Relaxed structures: YInCl2

Sheets with different numbers of (0001) layers were taken from layered YInCl2, stacked as in the bulk. Each sheet stands free in vacuum, and its atoms and in-plane lattice relaxed.

A sheet of YInCl2 (R3m), 1 layer, relaxed in PBE+D3(BJ) (VASP):
4
Lattice="3.6122 0 0 -1.8061 3.1283 0 0 0 19.0114" pbc="T T F"
Cl 0 2.086 6.487
In 1.806 1.043 8.291
Y 0 0 10.779
Cl 0 2.086 12.556

A sheet of YInCl2 (R3m), 2 layers, relaxed in PBE+D3(BJ) (VASP):
8
Lattice="3.6209 0 0 -1.8104 3.1358 0 0 0 28.0078" pbc="T T F"
Cl 0 2.091 6.481
In 1.81 1.045 8.283
Y 0 0 10.757
Cl 0 2.091 12.496
Cl 0 0 15.502
In 0 2.091 17.326
Y 1.81 1.045 19.798
Cl 0 0 21.569

A sheet of YInCl2 (R3m), 3 layers, relaxed in PBE+D3(BJ) (VASP):
12
Lattice="3.6241 0 0 -1.812 3.1385 0 0 0 37.0042" pbc="T T F"
Cl 0 2.092 6.477
In 1.812 1.046 8.277
Y 0 0 10.75
Cl 0 2.092 12.488
Cl 0 0 15.494
In 0 2.092 17.317
Y 1.812 1.046 19.778
Cl 0 0 21.512
Cl 1.812 1.046 24.506
In 0 0 26.329
Y 0 2.092 28.799
Cl 1.812 1.046 30.568
